Relaxed structures: ZrW2MoS8

One point defect at a time was put into ZrW2MoS8: S vacancy (site 4 of 4); W vacancy; Li interstitial. The perfect cell has 24 atoms. Its lattice was held, and the atoms relaxed.

ZrW2MoS8 (Cm), relaxed in r2SCAN+D3(BJ):
{"group": "Cm", "cell": {"a": 6.531, "b": 24.545, "c": 3.249, "beta": 119.84}, "sites": [["Mo", "2a", 0.3391, 0.5, 0.3392], ["S", "4b", 0.155, 0.067, 0.6551], ["S", "4b", 0.1815, 0.4373, 0.6816], ["S", "4b", 0.3336, 0.3122, 0.3335], ["S", "4b", 0.3343, 0.1877, 0.3342], ["W", "4b", 0.1669, 0.2499, 0.6668], ["Zr", "2a", 0.3182, 0, 0.3183]]}

ZrW2MoS8 (started in Cm), relaxed in rVV10 (doubtful: it relaxed to a cell whose proportions differ from the given one's by over 8%):
{"group": "Imm2", "cell": {"a": 3.294, "b": 24.719, "c": 5.749}, "sites": [["Mo", "2b", 0, 0.5, 0.6631], ["S", "4d", 0, 0.0633, 0.3185], ["S", "4d", 0, 0.1872, 0.6659], ["S", "4d", 0, 0.3127, 0.6666], ["S", "4d", 0, 0.4329, 0.3446], ["W", "4d", 0, 0.2501, 0.3333], ["Zr", "2a", 0, 0, 0.6795]]}

A neutral S vacancy (site 4 of 4) in ZrW2MoS8 (Cm), 24-atom cell, relaxed in r2SCAN+D3(BJ):
23
Lattice="6.4985 0 0 -3.2493 0 5.6649 -1.6246 -12.2725 -2.8324" pbc="T T T"
S -1.631 -10.719 -1.022
S 1.631 -10.719 -1.022
W 1.625 -6.131 -0.962
W 4.873 -6.128 -0.962
S -1.628 -7.658 0.926
S 1.628 -7.659 0.926
S -1.623 -4.6 0.925
S 1.623 -4.599 0.921
Mo 4.874 -0.036 0.944
Mo 1.625 -0.001 1.069
S -0.015 -1.593 1.838
S 3.264 -1.594 1.838
W 0 -6.128 1.871
W 3.249 -6.123 1.871
S 0 -10.656 1.966
S -3.25 -7.659 3.755
S 0.001 -7.66 3.758
S -3.247 -4.6 3.76
S -0.002 -4.6 3.758
Zr 0.064 -0.047 3.803
Zr 3.185 -0.047 3.803
S 1.625 -1.678 4.766
S -1.625 -1.47 4.837

A neutral S vacancy (site 4 of 4) in ZrW2MoS8 (Cm), 24-atom cell, relaxed in rVV10 (doubtful: it relaxed to a cell whose proportions differ from the given one's by over 8%):
23
Lattice="6.5889 0 0 -3.2944 0 5.7486 -1.6472 -12.3594 -2.8743" pbc="T T T"
Mo -0.001 -12.352 -1.827
S -1.646 -10.782 -1.04
S 1.644 -10.782 -1.041
W 1.649 -6.177 -0.972
W 4.942 -6.174 -0.972
S -1.649 -7.728 0.942
S 1.651 -7.729 0.943
S -1.645 -4.623 0.942
S 1.647 -4.623 0.94
Mo 4.941 -0.03 0.956
W 0.001 -6.176 1.902
W 3.295 -6.171 1.902
S -0.01 -1.598 1.862
S 3.302 -1.598 1.862
S -0.001 -10.724 1.992
S -3.294 -7.729 3.815
S 0.002 -7.729 3.817
S -3.292 -4.623 3.818
S -0.001 -4.624 3.817
Zr 0.037 -0.035 3.875
Zr 3.255 -0.035 3.874
S 1.646 -1.676 4.829
S -1.648 -1.535 4.896

A neutral W vacancy in ZrW2MoS8 (Cm), 24-atom cell, relaxed in r2SCAN+D3(BJ):
23
Lattice="6.4985 0 0 -3.2493 0 5.6649 -1.6246 -12.2725 -2.8324" pbc="T T T"
Mo -0.002 -12.27 -1.942
S -1.627 -10.73 -1.047
S 1.625 -10.747 -1.035
W 1.625 -6.061 -1.005
S -1.623 -7.437 0.671
S 1.626 -7.609 0.927
Mo 4.873 -0.004 0.894
S 1.625 -4.655 1.023
S -1.623 -4.406 1.355
S 0.005 -1.533 1.79
S 3.243 -1.542 1.788
S -3.255 -10.63 1.932
S 0.003 -10.633 1.936
W -0.12 -6.167 1.933
W 3.371 -6.165 1.933
S -3.039 -7.75 3.6
S -0.208 -7.749 3.602
Zr -0.001 0.001 3.847
Zr 3.248 -0.024 3.849
S -3.297 -4.719 3.916
S 0.05 -4.719 3.914
S -1.619 -1.656 4.774
S 1.617 -1.656 4.777

A neutral W vacancy in ZrW2MoS8 (Cm), 24-atom cell, relaxed in rVV10 (doubtful: it relaxed to a cell whose proportions differ from the given one's by over 8%):
23
Lattice="6.5889 0 0 -3.2944 0 5.7486 -1.6472 -12.3594 -2.8743" pbc="T T T"
Mo -0.004 -12.355 -1.953
S -1.652 -10.79 -1.055
S 1.645 -10.81 -1.042
W 1.651 -6.1 -1.024
S -1.642 -7.507 0.676
S 1.652 -7.678 0.929
Mo 4.939 -0.003 0.924
Zr -1.651 -12.356 1.025
S 1.651 -4.678 1.031
S -1.643 -4.43 1.363
S 0.002 -1.554 1.824
S 3.286 -1.566 1.82
S -3.304 -10.701 1.964
S 0.003 -10.704 1.967
W -0.114 -6.216 1.953
W 3.418 -6.214 1.954
S -3.093 -7.812 3.654
S -0.188 -7.81 3.655
Zr 3.29 -0.029 3.902
S -3.345 -4.741 3.966
S 0.051 -4.736 3.962
S -1.643 -1.672 4.849
S 1.635 -1.673 4.851

A neutral Li interstitial in ZrW2MoS8 (Cm), 24-atom cell, relaxed in r2SCAN+D3(BJ) (doubtful: the cells may differ in a second way, such as a distortion that only some of them made, so their differences needn't come from the stated change):
25
Lattice="6.4985 0 0 -3.2493 0 5.6649 -1.6246 -12.2725 -2.8324" pbc="T T T"
Mo -0.845 -12.232 -1.438
Mo 2.404 -12.225 -1.447
Li -0.845 -9.162 -1.386
S -2.481 -10.69 -0.531
S 0.791 -10.69 -0.531
S -0.845 -7.46 0.51
S 2.405 -7.476 0.497
S -0.845 -4.408 0.501
S 2.404 -4.4 0.5
W 0.789 -5.936 1.439
W 4.02 -5.936 1.439
Zr -2.461 -12.235 1.501
Zr 0.772 -12.235 1.501
S -0.845 -1.485 2.288
S 2.405 -1.485 2.288
S -4.094 -10.576 2.406
S -0.845 -10.575 2.43
S -2.458 -7.455 3.327
S 0.769 -7.455 3.327
S -2.469 -4.402 3.329
S 0.779 -4.402 3.329
W -0.845 -5.932 4.288
W 2.405 -5.925 4.277
S -2.47 -1.582 5.263
S 0.78 -1.589 5.266

A neutral Li interstitial in ZrW2MoS8 (Cm), 24-atom cell, relaxed in rVV10 (doubtful: the cells may differ in a second way, such as a distortion that only some of them made, so their differences needn't come from the stated change):
25
Lattice="6.5889 0 0 -3.2944 0 5.7486 -1.6472 -12.3594 -2.8743" pbc="T T T"
Mo -0.857 -12.322 -1.454
Mo 2.438 -12.312 -1.465
Li -0.857 -9.232 -1.414
S -2.516 -10.752 -0.534
S 0.802 -10.753 -0.534
S -0.856 -7.527 0.518
S 2.438 -7.544 0.505
S -0.856 -4.426 0.509
S 2.438 -4.418 0.508
Zr -2.495 -12.321 1.519
Zr 0.781 -12.321 1.519
W 0.801 -5.978 1.461
W 4.076 -5.978 1.461
S -0.858 -1.509 2.325
S 2.439 -1.509 2.325
S -4.151 -10.644 2.439
S -0.857 -10.641 2.464
S -2.491 -7.52 3.375
S 0.778 -7.52 3.375
S -2.502 -4.42 3.378
S 0.79 -4.42 3.378
W 2.438 -5.965 4.341
W -0.856 -5.973 4.353
S -2.504 -1.599 5.336
S 0.79 -1.606 5.341
